Relaxed structures: Rb2NaAlH6

In Rb2NaAlH6, a fraction x of the Rb atoms was replaced by Cs. Every composition used one cell of 10 atoms with 2 of these sites, and the atoms and the lattice relaxed.

Rb2NaAlH6 (Fm-3m), relaxed in LAK (VASP):
{"group": "Fm-3m", "cell": {"a": 8.285}, "sites": [["Al", "4b", 0, 0, 0.5], ["H", "24e", 0, 0, 0.2849], ["Na", "4a", 0, 0, 0], ["Rb", "8c", 0.25, 0.25, 0.25]]}

CsRbNaAlH6 (F-43m), relaxed in PBEsol (VASP):
{"group": "F-43m", "cell": {"a": 8.353}, "sites": [["Al", "4b", 0, 0, 0.5], ["Cs", "4d", 0.25, 0.25, 0.75], ["H", "24f", 0, 0, 0.2857], ["Na", "4a", 0, 0, 0], ["Rb", "4c", 0.25, 0.25, 0.25]]}

CsRbNaAlH6 (F-43m), relaxed in LAK (VASP):
{"group": "F-43m", "cell": {"a": 8.471}, "sites": [["Al", "4b", 0, 0, 0.5], ["Cs", "4d", 0.25, 0.25, 0.75], ["H", "24f", 0, 0, 0.2887], ["Na", "4a", 0, 0, 0], ["Rb", "4c", 0.25, 0.25, 0.25]]}

Cs2NaAlH6 (Fm-3m), relaxed in LAK (VASP):
{"group": "Fm-3m", "cell": {"a": 8.645}, "sites": [["Al", "4b", 0, 0, 0.5], ["Cs", "8c", 0.25, 0.25, 0.25], ["H", "24e", 0, 0, 0.2922], ["Na", "4a", 0, 0, 0]]}
